Relaxed structures: InNbSi2

Films of InNbSi2 with (11-20) faces were cut to different thicknesses. Each has the bulk's composition, and bare surfaces. Indices refer to the conventional cell of the ordered crystal (R3m). The in-plane lattice was held at the bulk's, and all atoms relaxed.

InNbSi2 (R3m), relaxed in PBEsol (GPAW):
{"group": "R3m", "cell": {"a": 3.444, "c": 21.641}, "sites": [["In", "3a", 0, 0, 0.9821], ["Nb", "3a", 0, 0, 0.5457], ["Si", "3a", 0, 0, 0.4152], ["Si", "3a", 0, 0, 0.807]]}

The (11-20) surface of InNbSi2 (R3m), 3.4 Å film, relaxed in PBEsol (GPAW):
8
Lattice="7.4828 -0.0015 0 -1.5843 5.7515 0 0 0 14.7226" pbc="T T F"
Si 4.513 0.953 6.078
Si 3.77 4.427 6.255
In -1.202 5.36 7.032
Nb 2.45 2.198 7.091
Nb 1.657 5.074 7.631
In -0.41 2.485 7.691
Si 4.562 1.551 8.467
Si 3.721 3.829 8.644

The (11-20) surface of InNbSi2 (R3m), 5.2 Å film, relaxed in PBEsol (GPAW):
12
Lattice="7.4828 -0.0015 0 -1.5843 5.7515 0 0 0 16.4451" pbc="T T F"
Si 3.452 3.835 6.128
In -0.766 3 6.545
Si 5.583 0.331 6.77
Nb 1.321 5.127 6.97
In 0.447 0.452 8.223
Si 3.99 1.326 8.223
Nb 1.991 2.98 8.223
Si 4.567 3.72 8.223
Nb 1.321 5.127 9.475
Si 5.583 0.331 9.675
In -0.766 3 9.9
Si 3.452 3.835 10.317

The (11-20) surface of InNbSi2 (R3m), 6.9 Å film, relaxed in PBEsol (GPAW):
16
Lattice="7.4828 -0.0015 0 -1.5843 5.7515 0 0 0 18.1677" pbc="T T F"
Si 3.026 3.855 5.945
In -0.538 2.731 6.485
Si 5.559 0.199 6.641
Nb 1.256 5.239 7.287
Si 4.617 3.693 7.751
Nb 2.126 2.682 8.239
Si 4.302 1.282 8.319
In 0.297 0.444 8.548
In -0.495 3.32 9.62
Si 3.51 4.158 9.849
Nb 1.334 5.558 9.928
Si 5.409 0.817 10.417
Nb 2.048 2.363 10.881
Si 4.767 3.074 11.526
In -1.33 5.607 11.683
Si 3.818 0.979 12.222
